Crystal record: RbGeH2 (C2)

The starting structure is a calculated one from the Alexandria database (agm005742615).

Method
Our DFT code relaxed the cell in r2SCAN, with our DFT code's soft PAW datasets, plane waves to 500 eV, Gaussian smearing of 0.02 eV. A copy was also relaxed with the hybrid HSE06 (our DFT code), PBEsol (our DFT code) and the machine-learned potential MACE-MPA-0.

Computing times, on virtual CPUs of a shared AMD EPYC server
Method | k-points | One run
r2SCAN (our DFT code) | 6×6×5 | 65 s on 1 CPU
PBEsol (our DFT code) | 6×6×5 | 44 s on 1 CPU
r2SCAN+SOC (our DFT code) | 6×6×5 | 2.2 min on 2 CPUs
HSE06 (our DFT code) | 3×3×2 | 42 s on 1 CPU
N12-SX (VASP) | 3×3×2 | not given
MACE-MPA-0 | n/a | under 1 s on 1 CPU
One run is the wall time to compute the 8-atom cell from scratch, at fixed geometry with those k-points, plus any analysis of its bands, orbitals and charges, which differs between methods. Semilocal runs correct the energies, forces and stresses of HSE06 (our DFT code) and N12-SX (VASP) for a coarse k-mesh, and a single run's time leaves them out.

The HSE06 k-mesh is coarse, which can put its gap about 0.05 eV off.

Structure
The crystal is monoclinic (C2). Its primitive cell in POSCAR format:
RbGeH2
1.0
5.903 -2.722 -0.0368
5.903 2.722 -0.0368
-5.2476 0 6.1958
H Ge Rb
4 2 2
Direct
0.2468 0.7829 0.8141
0.2171 0.7532 0.1859
0.6809 0.6813 0.3367
0.3187 0.3191 0.6633
0.5143 0.4795 0.8402
0.5205 0.4857 0.1598
0.2368 0.2416 0.2433
0.7584 0.7632 0.7567

Rb has 5 H at 2.89 to 3.03 Å.

Stability
At 0 K, r2SCAN finds no imaginary vibration at the zone centre, though PBEsol finds almost no stiffness against one strain.

Properties
Property | r2SCAN | HSE06 | PBEsol | MACE-MPA-0
Band gap (eV) | 2.33 | 2.63 | 1.97 | n/a
Formation energy (eV/atom) | −0.195 | −0.147 | −0.151 | −0.181
Volume per atom (Å³) | 24.76 | 25.47 | 23.72 | 24.06
Mean static permittivity | 5.4 | n/a | 6.0 | n/a
Bulk modulus (GPa) | n/a | 9 | n/a | 11
Harmonic-mean electron mass (m_e) | 0.426 | 0.420 | 0.405 | n/a
Harmonic-mean hole mass (m_e) | 1.90 | 1.81 | 1.79 | n/a

In r2SCAN the gap is indirect; the valence edge is mainly Ge p.